Relaxed structures: CaNiGa4

Films of CaNiGa4 with (001) faces were cut to different thicknesses. Each has the bulk's composition, and bare surfaces. Indices refer to the conventional cell of the ordered crystal (Pmma). The in-plane lattice was held at the bulk's, and all atoms relaxed.

The (001) surface of CaNiGa4 (Pmma), 6.8 Å film, relaxed in r2SCAN:
12
Lattice="7.561 0 0 0 3.9662 0 0 0 18.2524" pbc="T T F"
Ca 1.89 0 6.466
Ga 4.296 1.983 6.897
Ga 7.045 1.983 6.897
Ni 5.671 0 7.77
Ga 1.89 1.983 8.859
Ga 0 0 9.126
Ga 3.78 0 9.126
Ga 5.671 1.983 9.394
Ni 1.89 0 10.483
Ga 0.516 1.983 11.355
Ga 3.265 1.983 11.355
Ca 5.671 0 11.786

The (001) surface of CaNiGa4 (Pmma), 6.8 Å film, relaxed in PBEsol:
12
Lattice="7.5403 0 0 0 3.9472 0 0 0 18.2524" pbc="T T F"
Ca 1.885 0 6.493
Ga 4.27 1.974 6.912
Ga 7.04 1.974 6.912
Ni 5.655 0 7.757
Ga 1.885 1.974 8.843
Ga 0 0 9.126
Ga 3.77 0 9.126
Ga 5.655 1.974 9.41
Ni 1.885 0 10.495
Ga 0.5 1.974 11.341
Ga 3.27 1.974 11.341
Ca 5.655 0 11.759

The (001) surface of CaNiGa4 (Pmma), 13.6 Å film, relaxed in r2SCAN:
24
Lattice="7.561 0 0 0 3.9662 0 0 0 25.0744" pbc="T T F"
Ca 1.89 0 6.448
Ga 4.302 1.983 6.876
Ga 7.04 1.983 6.876
Ni 5.671 0 7.836
Ga 1.89 1.983 8.751
Ga 0.039 0 9.052
Ga 3.742 0 9.052
Ga 5.671 1.983 9.396
Ni 1.89 0 10.456
Ga 0.498 1.983 11.192
Ga 3.283 1.983 11.192
Ca 5.671 0 11.722
Ca 1.89 0 13.352
Ga 4.278 1.983 13.882
Ga 7.063 1.983 13.882
Ni 5.671 0 14.618
Ga 1.89 1.983 15.679
Ga 3.819 0 16.022
Ga 7.522 0 16.022
Ga 5.671 1.983 16.324
Ni 1.89 0 17.239
Ga 0.521 1.983 18.199
Ga 3.259 1.983 18.199
Ca 5.671 0 18.627

The (001) surface of CaNiGa4 (Pmma), 13.6 Å film, relaxed in PBEsol:
24
Lattice="7.5403 0 0 0 3.9472 0 0 0 25.0744" pbc="T T F"
Ca 1.885 0 6.508
Ga 4.279 1.974 6.909
Ga 7.031 1.974 6.909
Ni 5.655 0 7.836
Ga 1.885 1.974 8.766
Ga 0.032 0 9.081
Ga 3.738 0 9.081
Ga 5.655 1.974 9.43
Ni 1.885 0 10.478
Ga 0.485 1.974 11.215
Ga 3.285 1.974 11.215
Ca 5.655 0 11.732
Ca 1.885 0 13.343
Ga 4.255 1.974 13.859
Ga 7.055 1.974 13.859
Ni 5.655 0 14.596
Ga 1.885 1.974 15.645
Ga 3.803 0 15.994
Ga 7.508 0 15.994
Ga 5.655 1.974 16.309
Ni 1.885 0 17.239
Ga 0.509 1.974 18.166
Ga 3.261 1.974 18.166
Ca 5.655 0 18.566

The (001) surface of CaNiGa4 (Pmma), 20.5 Å film, relaxed in r2SCAN:
36
Lattice="7.561 0 0 0 3.9662 0 0 0 31.8964" pbc="T T F"
Ca 1.89 0 6.398
Ga 4.302 1.983 6.83
Ga 7.04 1.983 6.83
Ni 5.671 0 7.813
Ga 1.89 1.983 8.722
Ga 0.043 0 9.02
Ga 3.737 0 9.02
Ga 5.671 1.983 9.365
Ni 1.89 0 10.439
Ga 0.487 1.983 11.16
Ga 3.294 1.983 11.16
Ca 5.671 0 11.712
Ca 1.89 0 13.307
Ga 4.292 1.983 13.855
Ga 7.05 1.983 13.855
Ni 5.671 0 14.666
Ga 1.89 1.983 15.555
Ga 0 0 15.948
Ga 3.78 0 15.948
Ga 5.671 1.983 16.342
Ni 1.89 0 17.23
Ga 0.511 1.983 18.042
Ga 3.269 1.983 18.042
Ca 5.671 0 18.59
Ca 1.89 0 20.184
Ga 4.267 1.983 20.737
Ga 7.074 1.983 20.737
Ni 5.671 0 21.457
Ga 1.89 1.983 22.532
Ga 3.824 0 22.876
Ga 7.518 0 22.876
Ga 5.671 1.983 23.174
Ni 1.89 0 24.083
Ga 0.521 1.983 25.067
Ga 3.259 1.983 25.067
Ca 5.671 0 25.499

The (001) surface of CaNiGa4 (Pmma), 20.5 Å film, relaxed in PBEsol:
36
Lattice="7.5403 0 0 0 3.9472 0 0 0 31.8964" pbc="T T F"
Ca 1.885 0 6.478
Ga 4.279 1.974 6.884
Ga 7.031 1.974 6.884
Ni 5.655 0 7.836
Ga 1.885 1.974 8.765
Ga 0.037 0 9.071
Ga 3.733 0 9.071
Ga 5.655 1.974 9.417
Ni 1.885 0 10.488
Ga 0.478 1.974 11.21
Ga 3.293 1.974 11.21
Ca 5.655 0 11.74
Ca 1.885 0 13.335
Ga 4.273 1.974 13.85
Ga 7.037 1.974 13.85
Ni 5.655 0 14.656
Ga 1.885 1.974 15.559
Ga 0 0 15.948
Ga 3.77 0 15.948
Ga 5.655 1.974 16.337
Ni 1.885 0 17.24
Ga 0.503 1.974 18.046
Ga 3.267 1.974 18.046
Ca 5.655 0 18.561
Ca 1.885 0 20.156
Ga 4.248 1.974 20.686
Ga 7.063 1.974 20.686
Ni 5.655 0 21.408
Ga 1.885 1.974 22.48
Ga 3.808 0 22.825
Ga 7.503 0 22.825
Ga 5.655 1.974 23.131
Ni 1.885 0 24.061
Ga 0.509 1.974 25.012
Ga 3.261 1.974 25.012
Ca 5.655 0 25.418
